Relaxed structures: Mn6FeNi7

Biaxial strain was applied to Mn6FeNi7 in the (001) plane. Positive strain is tensile. The atoms and the rest of the lattice relaxed, so that the only stress is the imposed one.

Mn6FeNi7 (P4/mmm), -1.5% biaxial strain in the (001) plane, spin-polarized, relaxed in PBE (VASP):
{"group": "P4/mmm", "cell": {"a": 2.886, "c": 20.729}, "sites": [["Fe", "1a", 0, 0, 0], ["Mn", "2g", 0, 0, 0.1403], ["Mn", "2g", 0, 0, 0.284], ["Mn", "2g", 0, 0, 0.428], ["Ni", "1d", 0.5, 0.5, 0.5], ["Ni", "2h", 0.5, 0.5, 0.0681], ["Ni", "2h", 0.5, 0.5, 0.2122], ["Ni", "2h", 0.5, 0.5, 0.356]]}

Mn6FeNi7 (P4/mmm), -3% biaxial strain in the (001) plane, spin-polarized, relaxed in PBE (VASP):
{"group": "P4/mmm", "cell": {"a": 2.842, "c": 21.353}, "sites": [["Fe", "1a", 0, 0, 0], ["Mn", "2g", 0, 0, 0.1409], ["Mn", "2g", 0, 0, 0.2845], ["Mn", "2g", 0, 0, 0.4282], ["Ni", "1d", 0.5, 0.5, 0.5], ["Ni", "2h", 0.5, 0.5, 0.0691], ["Ni", "2h", 0.5, 0.5, 0.2126], ["Ni", "2h", 0.5, 0.5, 0.3563]]}

Mn6FeNi7 (P4/mmm), -4.5% biaxial strain in the (001) plane, spin-polarized, relaxed in PBE (VASP):
{"group": "P4/mmm", "cell": {"a": 2.798, "c": 21.994}, "sites": [["Fe", "1a", 0, 0, 0], ["Mn", "2g", 0, 0, 0.1414], ["Mn", "2g", 0, 0, 0.2849], ["Mn", "2g", 0, 0, 0.4283], ["Ni", "1d", 0.5, 0.5, 0.5], ["Ni", "2h", 0.5, 0.5, 0.0698], ["Ni", "2h", 0.5, 0.5, 0.213], ["Ni", "2h", 0.5, 0.5, 0.3567]]}

Mn6FeNi7 (P4/mmm), -4.5% biaxial strain in the (001) plane, other dimensions held, spin-polarized, relaxed in PBE (VASP):
{"group": "P4/mmm", "cell": {"a": 2.798, "c": 20.095}, "sites": [["Fe", "1a", 0, 0, 0], ["Mn", "2g", 0, 0, 0.1407], ["Mn", "2g", 0, 0, 0.2843], ["Mn", "2g", 0, 0, 0.4281], ["Ni", "1d", 0.5, 0.5, 0.5], ["Ni", "2h", 0.5, 0.5, 0.0693], ["Ni", "2h", 0.5, 0.5, 0.2124], ["Ni", "2h", 0.5, 0.5, 0.3561]]}
